Crystal record: Sc2CaS4 (Fd-3m)

Sc2CaS4 was derived from Lu2CdS4 (Fd-3m) by replacing Cd by Ca, then replacing Lu by Sc.

The geometry is from PBE (VASP, 450 eV cutoff) under symmetry constraints. Values from the machine-learned potential PET-OMAD-S+D3(BJ) follow a separate relaxation.

Computing times, on virtual CPUs of a shared server
Method | k-points | One run
PBE (VASP) | 4×4×4 | 3.3 min on 1 CPU
PET-OMAD-S+D3(BJ) | n/a | under 1 s on 1 CPU
One run is the wall time to compute the 14-atom cell from scratch, at fixed geometry with those k-points, plus any analysis of its bands, orbitals and charges, which differs between methods.

The formation energy's elemental references include the S8 molecule.

The crystal is cubic (Fd-3m). Its primitive cell in extended XYZ format, in Å:
14
Lattice="0 5.5261 5.5261 5.5261 0 5.5261 5.5261 5.5261 0" pbc="T T T"
S 9.512 9.512 9.512
S 4.303 6.749 6.749
S 6.749 6.749 4.303
S 6.749 4.303 6.749
S 7.066 7.066 9.512
S 7.066 9.512 7.066
S 4.303 4.303 4.303
S 9.512 7.066 7.066
Ca 0 0 0
Ca 2.763 2.763 2.763
Sc 6.908 4.145 4.145
Sc 6.908 6.908 6.908
Sc 4.145 6.908 4.145
Sc 4.145 4.145 6.908

Ca has 4 S at 2.67 Å; Sc has 6 S at 2.61 Å.

Property | PBE | PET-OMAD-S+D3(BJ)
Band gap (eV) | 1.96 | n/a
Formation energy (eV/atom) | −1.923 | −2.079
Volume per atom (Å³) | 24.11 | 22.49
Harmonic-mean electron mass (m_e) | 0.647 | n/a

In PBE the gap is direct; the valence edge is mainly S p; the conduction edge is mainly Sc d.

At 0 K, PET-OMAD-S+D3(BJ) finds almost no stiffness against one strain.